Relaxed structures: Cs6ZnSnS6

In Cs6ZnSnS6, every S atom was replaced by Se or Te. Each began in the structure of Cs6ZnSnS6, and the atoms and the lattice relaxed within its symmetry.

Cs6ZnSnSe6 (Cm), held on the lattice of Cs6ZnSnS6, relaxed in PBEsol (VASP):
{"group": "Cm", "cell": {"a": 9.154, "b": 13.678, "c": 8.175, "beta": 104.24}, "sites": [["Cs", "2a", 0.1185, 0, 0.3574], ["Cs", "2a", 0.4011, 0.5, 0.6636], ["Cs", "4b", 0.4972, 0.258, 0.9926], ["Cs", "4b", 0.4997, 0.1686, 0.5071], ["Se", "2a", 0.1076, 0.5, 0.8348], ["Se", "2a", 0.3863, 0, 0.1552], ["Se", "4b", 0.207, 0.149, 0.7143], ["Se", "4b", 0.2968, 0.3511, 0.2887], ["Sn", "2a", 0.162, 0.5, 0.1522], ["Zn", "2a", 0.3231, 0, 0.8315]]}
